Relaxed structures: NbMo2Se4Te2

In a sheet of NbMo2Se4Te2, one Mo atom in 6 (next to 6 Se) was replaced by Cr, W or Bi. All runs used one cell of 27 atoms, in which the atoms and the in-plane lattice relaxed.

A sheet of NbMo2Se4Te2, relaxed in r2SCAN+rVV10 (doubtful: the cell's symmetry or starting geometry may have kept it from a lower structure):
27
Lattice="-1.898 9.8302 0 -7.8279 -6.6098 0 0 0 16.6945" pbc="T T F"
Te -7.214 -4.792 6.415
Te -7.846 -1.515 6.415
Te -8.479 1.762 6.415
Se -4.489 -2.566 6.686
Se -1.992 -0.385 6.701
Se -5.122 0.711 6.686
Se -2.625 2.892 6.701
Se -5.755 3.987 6.686
Se -3.257 6.169 6.701
Nb -6.424 -2.94 8.346
Mo -3.868 -0.747 8.346
Nb -7.057 0.337 8.346
Mo -1.379 1.433 8.346
Mo -4.501 2.53 8.346
Nb -7.689 3.614 8.346
Mo -2.012 4.71 8.346
Mo -5.133 5.807 8.346
Mo -2.645 7.987 8.346
Se -4.489 -2.566 10.005
Se -1.992 -0.385 9.99
Se -5.122 0.711 10.005
Se -2.625 2.892 9.99
Se -5.755 3.987 10.005
Se -3.257 6.169 9.99
Te -7.214 -4.792 10.276
Te -7.846 -1.515 10.276
Te -8.479 1.762 10.276

Cr substituting for Mo (next to 6 Se) in a sheet of NbMo2Se4Te2, 1 in 6, relaxed in r2SCAN (doubtful: the cells may differ in a second way, such as a distortion that only some of them made, so their differences needn't come from the stated change):
27
Lattice="-1.9193 9.9404 0 -7.8127 -6.6639 0 0 0 16.6945" pbc="T T F"
Te -7.202 -4.866 6.391
Te -8.496 1.835 6.391
Te -7.843 -1.514 6.506
Se -2.041 -0.394 6.747
Se -2.625 2.923 6.697
Se -5.745 4.046 6.678
Se -3.268 6.25 6.697
Se -4.468 -2.521 6.754
Se -5.085 0.676 6.754
Nb -6.444 -3.094 8.346
Cr -3.828 -0.739 8.346
Nb -7.132 0.473 8.346
Mo -1.377 1.446 8.346
Mo -4.499 2.565 8.346
Nb -7.646 3.679 8.346
Mo -2.06 4.758 8.346
Mo -5.14 5.885 8.346
Mo -2.659 8.085 8.346
Se -4.468 -2.521 9.937
Se -2.041 -0.394 9.944
Se -5.085 0.676 9.937
Se -2.625 2.923 9.994
Se -5.745 4.046 10.013
Se -3.268 6.25 9.994
Te -7.843 -1.514 10.185
Te -7.202 -4.866 10.3
Te -8.496 1.835 10.3

Cr substituting for Mo (next to 6 Se) in a sheet of NbMo2Se4Te2, 1 in 6, relaxed in PBEsol (doubtful: the cells may differ in a second way, such as a distortion that only some of them made, so their differences needn't come from the stated change):
27
Lattice="-1.8678 9.6738 0 -7.7004 -6.504 0 0 0 16.6945" pbc="T T F"
Te -7.096 -4.752 6.367
Te -8.355 1.769 6.367
Te -7.724 -1.491 6.461
Se -4.41 -2.465 6.736
Se -2.024 -0.391 6.741
Se -5.01 0.646 6.736
Se -2.573 2.84 6.686
Se -5.644 3.928 6.66
Se -3.198 6.08 6.686
Nb -6.339 -3 8.346
Cr -3.795 -0.733 8.346
Nb -7 0.424 8.346
Mo -1.334 1.409 8.346
Mo -4.422 2.491 8.346
Nb -7.514 3.567 8.346
Mo -1.99 4.633 8.346
Mo -5.044 5.716 8.346
Mo -2.581 7.87 8.346
Se -2.024 -0.391 9.95
Se -4.41 -2.465 9.955
Se -5.01 0.646 9.955
Se -2.573 2.84 10.005
Se -5.644 3.928 10.031
Se -3.198 6.08 10.005
Te -7.724 -1.491 10.23
Te -7.096 -4.752 10.324
Te -8.355 1.769 10.324

Cr substituting for Mo (next to 6 Se) in a sheet of NbMo2Se4Te2, 1 in 6, relaxed in r2SCAN+rVV10 (doubtful: the cells may differ in a second way, such as a distortion that only some of them made, so their differences needn't come from the stated change):
27
Lattice="-1.9059 9.8709 0 -7.7747 -6.6206 0 0 0 16.6945" pbc="T T F"
Te -7.164 -4.834 6.383
Te -8.449 1.819 6.383
Te -7.804 -1.507 6.495
Se -4.449 -2.504 6.75
Se -2.031 -0.392 6.744
Se -5.062 0.668 6.75
Se -2.61 2.901 6.693
Se -5.715 4.016 6.673
Se -3.248 6.207 6.693
Nb -6.414 -3.072 8.346
Cr -3.81 -0.736 8.346
Nb -7.096 0.463 8.346
Mo -1.364 1.437 8.346
Mo -4.476 2.547 8.346
Nb -7.609 3.65 8.346
Mo -2.042 4.725 8.346
Mo -5.112 5.841 8.346
Mo -2.637 8.03 8.346
Se -4.449 -2.504 9.941
Se -2.031 -0.392 9.947
Se -5.062 0.668 9.941
Se -2.61 2.901 9.998
Se -5.715 4.016 10.018
Se -3.248 6.207 9.998
Te -7.804 -1.507 10.196
Te -7.164 -4.834 10.308
Te -8.449 1.819 10.308

W substituting for Mo (next to 6 Se) in a sheet of NbMo2Se4Te2, 1 in 6, relaxed in r2SCAN (doubtful: the cells may differ in a second way, such as a distortion that only some of them made, so their differences needn't come from the stated change):
27
Lattice="-1.9285 9.9881 0 -7.8375 -6.6935 0 0 0 16.6945" pbc="T T F"
Te -7.866 -1.519 6.371
Te -7.244 -4.821 6.483
Te -8.518 1.778 6.483
Se -4.485 -2.602 6.698
Se -1.998 -0.386 6.72
Se -5.131 0.745 6.698
Se -2.636 2.965 6.687
Se -5.779 4.065 6.702
Se -3.271 6.255 6.687
Nb -6.458 -2.848 8.346
W -3.899 -0.753 8.346
Nb -7.054 0.239 8.346
Mo -1.428 1.502 8.346
Mo -4.491 2.597 8.346
Nb -7.764 3.681 8.346
Mo -2.024 4.789 8.346
Mo -5.13 5.906 8.346
Mo -2.694 8.063 8.346
Se -4.485 -2.602 9.993
Se -1.998 -0.386 9.972
Se -5.131 0.745 9.993
Se -2.636 2.965 10.004
Se -5.779 4.065 9.989
Se -3.271 6.255 10.004
Te -7.244 -4.821 10.208
Te -8.518 1.778 10.208
Te -7.866 -1.519 10.32

W substituting for Mo (next to 6 Se) in a sheet of NbMo2Se4Te2, 1 in 6, relaxed in PBEsol (doubtful: the cells may differ in a second way, such as a distortion that only some of them made, so their differences needn't come from the stated change):
27
Lattice="-1.8735 9.7035 0 -7.7356 -6.5262 0 0 0 16.6945" pbc="T T F"
Te -7.141 -4.707 6.434
Te -7.756 -1.497 6.362
Te -8.38 1.71 6.434
Se -4.43 -2.538 6.674
Se -1.962 -0.379 6.701
Se -5.056 0.706 6.674
Se -2.594 2.867 6.688
Se -5.696 3.933 6.681
Se -3.214 6.077 6.688
Nb -6.348 -2.822 8.346
W -3.834 -0.74 8.346
Nb -6.942 0.256 8.346
Mo -1.368 1.441 8.346
Mo -4.443 2.504 8.346
Nb -7.625 3.56 8.346
Mo -1.963 4.654 8.346
Mo -5.065 5.725 8.346
Mo -2.607 7.857 8.346
Se -4.43 -2.538 10.017
Se -1.962 -0.379 9.991
Se -5.056 0.706 10.017
Se -2.594 2.867 10.003
Se -5.696 3.933 10.01
Se -3.214 6.077 10.003
Te -7.141 -4.707 10.257
Te -7.756 -1.497 10.33
Te -8.38 1.71 10.257

W substituting for Mo (next to 6 Se) in a sheet of NbMo2Se4Te2, 1 in 6, relaxed in r2SCAN+rVV10 (doubtful: the cells may differ in a second way, such as a distortion that only some of them made, so their differences needn't come from the stated change):
27
Lattice="-1.9131 9.9082 0 -7.8023 -6.6453 0 0 0 16.6945" pbc="T T F"
Te -7.83 -1.512 6.363
Te -7.208 -4.788 6.467
Te -8.472 1.76 6.467
Se -4.467 -2.582 6.694
Se -1.984 -0.383 6.715
Se -5.107 0.734 6.694
Se -2.623 2.939 6.684
Se -5.752 4.028 6.696
Se -3.253 6.204 6.684
Nb -6.429 -2.84 8.346
W -3.875 -0.748 8.346
Nb -7.024 0.243 8.346
Mo -1.411 1.489 8.346
Mo -4.472 2.571 8.346
Nb -7.721 3.648 8.346
Mo -2.007 4.751 8.346
Mo -5.106 5.857 8.346
Mo -2.668 8.001 8.346
Se -4.467 -2.582 9.998
Se -1.984 -0.383 9.977
Se -5.107 0.734 9.998
Se -2.623 2.939 10.007
Se -5.752 4.028 9.995
Se -3.253 6.204 10.007
Te -7.208 -4.788 10.224
Te -8.472 1.76 10.224
Te -7.83 -1.512 10.328

Bi substituting for Mo (next to 6 Se) in a sheet of NbMo2Se4Te2, 1 in 6, relaxed in r2SCAN:
27
Lattice="-2.0174 10.4485 0 -7.8593 -6.9364 0 0 0 16.6945" pbc="T T F"
Te -7.249 -5.043 6.391
Te -8.605 1.982 6.391
Te -7.893 -1.524 6.551
Se -4.573 -2.981 6.675
Se -1.743 -0.336 6.728
Se -5.354 1.064 6.675
Se -2.66 3.107 6.737
Se -5.901 4.28 6.683
Se -3.33 6.574 6.737
Nb -6.582 -3.263 8.346
Bi -3.992 -0.771 8.346
Nb -7.323 0.578 8.346
Mo -1.286 1.629 8.346
Mo -4.642 2.863 8.346
Nb -7.857 3.902 8.346
Mo -2.095 5.014 8.346
Mo -5.26 6.063 8.346
Mo -2.604 8.458 8.346
Se -4.573 -2.981 10.016
Se -1.743 -0.336 9.963
Se -5.354 1.064 10.016
Se -2.66 3.107 9.954
Se -5.901 4.28 10.008
Se -3.33 6.574 9.954
Te -7.893 -1.524 10.14
Te -7.249 -5.043 10.3
Te -8.605 1.982 10.3

Bi substituting for Mo (next to 6 Se) in a sheet of NbMo2Se4Te2, 1 in 6, relaxed in PBEsol:
27
Lattice="-1.9835 10.2731 0 -7.688 -6.8124 0 0 0 16.6945" pbc="T T F"
Te -7.092 -4.948 6.361
Te -8.424 1.952 6.361
Te -7.716 -1.49 6.529
Se -4.488 -2.937 6.671
Se -1.656 -0.32 6.741
Se -5.259 1.055 6.671
Se -2.608 3.066 6.725
Se -5.798 4.209 6.675
Se -3.263 6.456 6.725
Nb -6.465 -3.192 8.346
Bi -3.914 -0.756 8.346
Nb -7.188 0.556 8.346
Mo -1.248 1.645 8.346
Mo -4.548 2.821 8.346
Nb -7.732 3.835 8.346
Mo -2.036 4.935 8.346
Mo -5.155 5.962 8.346
Mo -2.53 8.281 8.346
Se -4.488 -2.937 10.02
Se -1.656 -0.32 9.95
Se -5.259 1.055 10.02
Se -2.608 3.066 9.966
Se -5.798 4.209 10.016
Se -3.263 6.456 9.966
Te -7.716 -1.49 10.162
Te -7.092 -4.948 10.33
Te -8.424 1.952 10.33

Bi substituting for Mo (next to 6 Se) in a sheet of NbMo2Se4Te2, 1 in 6, relaxed in r2SCAN+rVV10:
27
Lattice="-2.0056 10.3875 0 -7.812 -6.8957 0 0 0 16.6945" pbc="T T F"
Te -7.205 -5.013 6.383
Te -8.553 1.97 6.383
Te -7.842 -1.514 6.545
Se -4.546 -2.96 6.673
Se -1.732 -0.334 6.727
Se -5.321 1.054 6.673
Se -2.644 3.09 6.733
Se -5.869 4.254 6.677
Se -3.31 6.536 6.733
Nb -6.549 -3.245 8.346
Bi -3.968 -0.766 8.346
Nb -7.286 0.573 8.346
Mo -1.274 1.627 8.346
Mo -4.614 2.849 8.346
Nb -7.817 3.878 8.346
Mo -2.077 4.986 8.346
Mo -5.228 6.025 8.346
Mo -2.582 8.403 8.346
Se -4.546 -2.96 10.018
Se -1.732 -0.334 9.964
Se -5.321 1.054 10.018
Se -2.644 3.09 9.958
Se -5.869 4.254 10.014
Se -3.31 6.536 9.958
Te -7.842 -1.514 10.146
Te -7.205 -5.013 10.309
Te -8.553 1.97 10.309
